PtNiB2 (Pmc21)

This crystal was built from FeNiB2 (Pmc21; itself made from CoB by substitution) by replacing Fe by Pt.

PBE: plane-wave DFT (VASP), gave the structure
PET-OMat-S: machine-learned potential, relaxed for itself

Computing times, on virtual CPUs of a shared server
Method | k-points | One run
PBE (VASP) | 12×9×7 | 3.6 min on 1 CPU
revTPSS (VASP) | 12×9×7 | 3.4 min on 6 CPUs
PET-OMat-S | n/a | under 1 s on 1 CPU
One run is the wall time to compute the 8-atom cell from scratch, at fixed geometry with those k-points, plus any analysis of its bands, orbitals and charges, which differs between methods.

The density of states is a broadened average over interpolated bands, and can be 20% or more from the value at the Fermi level itself. The properties listed below are for a state with no moment on Ni.

data_PtNiB2
_symmetry_space_group_name_H-M 'Pmc21'
_symmetry_Int_Tables_number 26
_cell_length_a 3.079
_cell_length_b 4.141
_cell_length_c 6.02
_cell_angle_alpha 90
_cell_angle_beta 90
_cell_angle_gamma 90
loop_
_atom_site_label
_atom_site_fract_x
_atom_site_fract_y
_atom_site_fract_z
B1 0 0.3381 0.0248
B2 0.5 0.123 0.9713
Pt1 0.5 0.3673 0.3279
Ni1 0 0.1201 0.6761

Method | Formation energy (eV/atom) | Volume per atom (Å³) | Bulk modulus (GPa) | Density of states at E_F (states/eV per atom)
PBE | −0.054 | 9.59 | n/a | 0.41
PET-OMat-S | −0.055 | 9.55 | 232 | n/a

It has no band gap in PBE, and the states at the Fermi level are mainly Ni d and Pt d.

At 0 K, PET-OMat-S finds it unstable, with imaginary vibration in a supercell of 32 atoms (down to 39i cm⁻¹).